Relaxed structures: YbS

Films of YbS with (001) faces were cut to different thicknesses. Each has the bulk's composition, and bare surfaces. The in-plane lattice was held at the bulk's, and all atoms relaxed.

YbS (Fm-3m), relaxed in PBE:
{"group": "Fm-3m", "cell": {"a": 5.581}, "sites": [["S", "4a", 0, 0, 0], ["Yb", "4b", 0, 0, 0.5]]}

The (001) surface of YbS (Fm-3m), 8.5 Å film, relaxed in r2SCAN (doubtful):
6
Lattice="3.9297 0 0 0 3.9297 0 0 0 18.6515" pbc="T T F"
S 1.965 1.965 6.493
Yb 0 0 6.622
S 0 0 9.326
Yb 1.965 1.965 9.326
Yb 0 0 12.029
S 1.965 1.965 12.158

The (001) surface of YbS (Fm-3m), 8.5 Å film, relaxed in PBE:
6
Lattice="3.9464 0 0 0 3.9464 0 0 0 18.6515" pbc="T T F"
S 1.973 1.973 6.476
Yb 0 0 6.616
S 0 0 9.326
Yb 1.973 1.973 9.326
Yb 0 0 12.035
S 1.973 1.973 12.176

The (001) surface of YbS (Fm-3m), 11.3 Å film, relaxed in r2SCAN (doubtful):
8
Lattice="3.9297 0 0 0 3.9297 0 0 0 21.4772" pbc="T T F"
S 1.965 1.965 6.509
Yb 0 0 6.657
Yb 1.965 1.965 9.342
S 0 0 9.359
Yb 0 0 12.135
S 1.965 1.965 12.118
Yb 1.965 1.965 14.821
S 0 0 14.968

The (001) surface of YbS (Fm-3m), 11.3 Å film, relaxed in PBE:
8
Lattice="3.9464 0 0 0 3.9464 0 0 0 21.4772" pbc="T T F"
S 1.973 1.973 6.486
Yb 0 0 6.645
Yb 1.973 1.973 9.335
S 0 0 9.355
Yb 0 0 12.142
S 1.973 1.973 12.122
Yb 1.973 1.973 14.832
S 0 0 14.991

The (001) surface of YbS (Fm-3m), 14.1 Å film, relaxed in r2SCAN (doubtful):
10
Lattice="3.9297 0 0 0 3.9297 0 0 0 24.3029" pbc="T T F"
S 1.965 1.965 6.534
Yb 0 0 6.678
S 0 0 9.377
Yb 1.965 1.965 9.373
Yb 0 0 12.151
S 1.965 1.965 12.151
S 0 0 14.926
Yb 1.965 1.965 14.929
Yb 0 0 17.625
S 1.965 1.965 17.769

The (001) surface of YbS (Fm-3m), 14.1 Å film, relaxed in PBE:
10
Lattice="3.9464 0 0 0 3.9464 0 0 0 24.3029" pbc="T T F"
S 1.973 1.973 6.506
Yb 0 0 6.66
S 0 0 9.366
Yb 1.973 1.973 9.361
Yb 0 0 12.151
S 1.973 1.973 12.151
S 0 0 14.937
Yb 1.973 1.973 14.942
Yb 0 0 17.643
S 1.973 1.973 17.797

The (001) surface of YbS (Fm-3m), 17.0 Å film, relaxed in r2SCAN (doubtful):
12
Lattice="3.9297 0 0 0 3.9297 0 0 0 27.1286" pbc="T T F"
S 1.965 1.965 6.558
Yb 0 0 6.702
S 0 0 9.402
Yb 1.965 1.965 9.397
Yb 0 0 12.184
S 1.965 1.965 12.169
Yb 1.965 1.965 14.945
S 0 0 14.96
Yb 0 0 17.731
S 1.965 1.965 17.726
Yb 1.965 1.965 20.426
S 0 0 20.571

The (001) surface of YbS (Fm-3m), 17.0 Å film, relaxed in PBE:
12
Lattice="3.9464 0 0 0 3.9464 0 0 0 27.1286" pbc="T T F"
S 1.973 1.973 6.524
Yb 0 0 6.678
S 0 0 9.386
Yb 1.973 1.973 9.379
Yb 0 0 12.179
S 1.973 1.973 12.163
Yb 1.973 1.973 14.95
S 0 0 14.966
Yb 0 0 17.749
S 1.973 1.973 17.743
Yb 1.973 1.973 20.451
S 0 0 20.605
